Crystal record: Ga2AlPSb2 (Imm2)

Ga2AlPSb2 was modelled from Ga2AlAsSb2 (Imm2; itself made from GaSb by substitution) by replacing As by P.

Structure relaxed by PBE in the program VASP. Also run on that structure: the hybrid HSE06@PBE (GPAW) and rSCAN (VASP). Relaxed separately: the machine-learned potential PET-OMat-S.

Computing times, on virtual CPUs of a shared server
Method | k-points | Work | Runs | Total CPU time
PBE (VASP) | 9×9×9 | 4 cells of 6 atoms, relaxed | 28 | 60 min
rSCAN (VASP) | 9×9×9 | 2 cells of 6 atoms, fixed geometry | 15 | 32 min
PET-OMat-S | n/a | 4 cells of 6 atoms, relaxed, some with phonons and elastic constants | 116 | 0.5 min
This crystal was computed as one of a series. A total includes any relaxation, mostly from another method's geometry, and further runs for band edges, spin states, other properties or references, whose cells and meshes can differ.

The formation energy's elemental references include orthorhombic P.

The crystal is orthorhombic (Imm2). Its primitive cell in extended XYZ format, in Å:
6
Lattice="0 4.2234 0 4.2366 0 0 2.1183 2.1117 -8.9636" pbc="T T T"
Al 2.118 2.112 -2.77
Ga 4.237 4.223 -0.205
Ga 4.237 4.223 -5.977
P 2.118 4.223 -1.51
Sb 4.237 2.112 -4.379
Sb 2.118 4.223 -7.568

Al has 2 P at 2.46 and 2 Sb at 2.66 Å.

Property | Method and value
Band gap (eV) | PBE gives 0.14, HSE06@PBE gives 0.72, rSCAN gives 0.45
Formation energy (eV/atom) | PBE gives −0.221, PET-OMat-S gives −0.212
Volume per atom (Å³) | PBE gives 26.73, PET-OMat-S gives 26.72
Bulk modulus (GPa) | PET-OMat-S gives 53
Harmonic-mean electron mass (m_e) | rSCAN gives 0.058
Harmonic-mean hole mass (m_e) | rSCAN gives 0.11

The PBE gap is so narrow that the bands may be crossed or inverted.

At 0 K, PET-OMat-S finds no imaginary vibration in a supercell of 24 atoms.